Relaxed structures: Co4NiCu2

Films of Co4NiCu2 with (11-20) faces were cut to different thicknesses. Each has the bulk's composition, and bare surfaces. The in-plane lattice was held at the bulk's, and all atoms relaxed.

Co4NiCu2 (R3m), spin-polarized, relaxed in PBEsol:
{"group": "R3m", "cell": {"a": 2.456, "c": 42.854}, "sites": [["Co", "3a", 0, 0, 0.1429], ["Co", "3a", 0, 0, 0.2856], ["Co", "3a", 0, 0, 0.5735], ["Co", "3a", 0, 0, 0.7126], ["Cu", "3a", 0, 0, 0.4279], ["Cu", "3a", 0, 0, 0.858], ["Ni", "3a", 0, 0, 0.9996]]}

The (11-20) surface of Co4NiCu2 (R3m), 3.7 Å film, spin-polarized, relaxed in r2SCAN:
21
Lattice="14.5709 0.0134 0 -0.4229 4.2585 0 0 0 15.4564" pbc="T T F"
Cu 10.4 0.291 6.519
Cu 5.915 2.671 6.51
Co 1.986 0.957 6.618
Co 8.22 1.54 6.613
Ni -0.185 2.169 6.584
Co 12.265 3.406 6.582
Co 3.678 3.903 6.629
Ni 0.014 0.046 7.728
Cu 6.164 0.558 7.728
Co 12.414 1.274 7.728
Co 3.92 1.742 7.728
Cu 10.22 2.446 7.728
Co 1.708 3.114 7.728
Co 7.91 3.651 7.728
Co 1.986 0.957 8.838
Co 8.22 1.54 8.843
Co 3.678 3.903 8.827
Cu 10.4 0.291 8.938
Ni -0.185 2.169 8.873
Cu 5.915 2.671 8.947
Co 12.265 3.406 8.875

The (11-20) surface of Co4NiCu2 (R3m), 3.7 Å film, spin-polarized, relaxed in PBEsol:
21
Lattice="14.3552 0.0005 0 -0.4204 4.2333 0 0 0 15.4564" pbc="T T F"
Cu 10.253 0.315 6.521
Cu 5.843 2.679 6.514
Co 1.968 0.913 6.603
Ni -0.182 2.141 6.58
Co 12.052 3.347 6.629
Co 3.611 3.928 6.616
Co 8.056 1.494 6.659
Ni 0.029 0.015 7.728
Cu 6.04 0.555 7.728
Co 12.275 1.25 7.728
Co 3.834 1.772 7.728
Cu 10.058 2.44 7.728
Co 1.733 3.064 7.728
Co 7.822 3.608 7.728
Co 8.056 1.494 8.797
Co 12.052 3.347 8.827
Co 3.611 3.928 8.841
Cu 10.253 0.315 8.935
Co 1.968 0.913 8.853
Ni -0.182 2.141 8.876
Cu 5.843 2.679 8.943

The (11-20) surface of Co4NiCu2 (R3m), 4.9 Å film, spin-polarized, relaxed in r2SCAN:
28
Lattice="14.5709 0.0134 0 -0.4229 4.2585 0 0 0 16.6846" pbc="T T F"
Cu 10.415 0.298 6.531
Cu 5.938 2.732 6.523
Co 8.198 1.532 6.634
Ni -0.193 2.132 6.597
Co 12.245 3.372 6.634
Co 1.961 0.951 6.657
Co 3.691 3.919 6.678
Co 3.909 1.804 7.648
Ni 0.013 0.003 7.663
Cu 6.154 0.61 7.653
Co 12.433 1.243 7.674
Cu 10.206 2.435 7.657
Co 1.754 3.082 7.671
Co 7.954 3.647 7.671
Cu 10.417 0.306 9.028
Co 1.965 0.952 9.014
Co 8.165 1.518 9.014
Ni -0.199 2.132 9.022
Cu 5.942 2.739 9.031
Co 12.222 3.372 9.01
Co 3.697 3.933 9.037
Co 3.902 1.79 10.006
Co 1.749 3.081 10.028
Ni 0.018 0.003 10.087
Co 12.457 1.243 10.05
Co 7.987 3.662 10.051
Cu 6.15 0.603 10.162
Cu 10.204 2.427 10.154

The (11-20) surface of Co4NiCu2 (R3m), 4.9 Å film, spin-polarized, relaxed in PBEsol:
28
Lattice="14.3552 0.0005 0 -0.4204 4.2333 0 0 0 16.6846" pbc="T T F"
Cu 10.257 0.312 6.52
Cu 5.842 2.702 6.516
Co 1.95 0.9 6.636
Ni -0.178 2.123 6.598
Co 3.611 3.937 6.649
Co 8.049 1.506 6.697
Co 12.06 3.332 6.668
Ni 0.018 0.007 7.674
Cu 6.052 0.579 7.669
Co 12.253 1.224 7.678
Co 3.845 1.809 7.676
Cu 10.048 2.433 7.669
Co 1.754 3.033 7.687
Co 7.838 3.622 7.677
Cu 10.258 0.316 9.016
Co 1.964 0.916 8.998
Co 8.048 1.505 9.008
Ni -0.192 2.123 9.011
Cu 5.842 2.696 9.016
Co 12.042 3.341 9.007
Co 3.635 3.926 9.008
Co 12.271 1.215 10.017
Co 3.821 1.821 10.035
Co 1.74 3.017 10.048
Co 7.839 3.623 9.988
Ni 0.032 0.006 10.086
Cu 6.052 0.586 10.169
Cu 10.046 2.429 10.165

The (11-20) surface of Co4NiCu2 (R3m), 6.1 Å film, spin-polarized, relaxed in r2SCAN:
35
Lattice="14.5709 0.0134 0 -0.4229 4.2585 0 0 0 17.9129" pbc="T T F"
Cu 10.414 0.285 6.514
Cu 5.925 2.707 6.498
Co 1.995 0.97 6.624
Co 8.202 1.513 6.632
Ni -0.189 2.154 6.607
Co 12.262 3.39 6.633
Co 3.652 3.931 6.635
Ni 0.033 0.021 7.685
Cu 6.146 0.588 7.657
Co 12.437 1.237 7.709
Co 3.91 1.817 7.685
Cu 10.212 2.425 7.671
Co 1.734 3.101 7.701
Co 7.938 3.624 7.695
Cu 10.401 0.287 8.956
Co 2.01 0.954 8.956
Co 8.175 1.481 8.956
Ni -0.183 2.157 8.956
Cu 5.929 2.724 8.956
Co 12.234 3.356 8.956
Co 3.679 3.986 8.956
Ni 0.033 0.021 10.228
Co 12.437 1.237 10.204
Co 3.91 1.817 10.228
Cu 10.212 2.425 10.242
Co 1.734 3.101 10.212
Co 7.938 3.624 10.218
Cu 6.146 0.588 10.256
Co 1.995 0.97 11.288
Co 8.202 1.513 11.281
Ni -0.189 2.154 11.305
Co 12.262 3.39 11.28
Co 3.652 3.931 11.277
Cu 10.414 0.285 11.399
Cu 5.925 2.707 11.415

The (11-20) surface of Co4NiCu2 (R3m), 6.1 Å film, spin-polarized, relaxed in PBEsol:
35
Lattice="14.3552 0.0005 0 -0.4204 4.2333 0 0 0 17.9129" pbc="T T F"
Cu 10.258 0.315 6.509
Cu 5.84 2.695 6.503
Co 1.96 0.91 6.618
Ni -0.186 2.123 6.601
Co 3.609 3.921 6.627
Co 8.053 1.499 6.681
Co 12.061 3.353 6.652
Ni 0.032 0.004 7.676
Cu 6.047 0.575 7.665
Co 12.262 1.229 7.708
Co 3.832 1.793 7.696
Cu 10.05 2.436 7.664
Co 1.749 3.049 7.686
Co 7.831 3.619 7.707
Cu 10.244 0.313 8.956
Co 1.975 0.904 8.956
Co 8.053 1.509 8.956
Ni -0.192 2.13 8.956
Cu 5.851 2.696 8.956
Co 12.032 3.334 8.956
Co 3.634 3.931 8.956
Ni 0.032 0.004 10.237
Cu 6.047 0.575 10.248
Co 12.262 1.229 10.204
Co 3.832 1.793 10.217
Cu 10.05 2.436 10.249
Co 1.749 3.049 10.227
Co 7.831 3.619 10.206
Co 8.053 1.499 11.232
Co 1.96 0.91 11.295
Ni -0.186 2.123 11.312
Co 12.061 3.353 11.261
Co 3.609 3.921 11.286
Cu 10.258 0.315 11.404
Cu 5.84 2.695 11.41
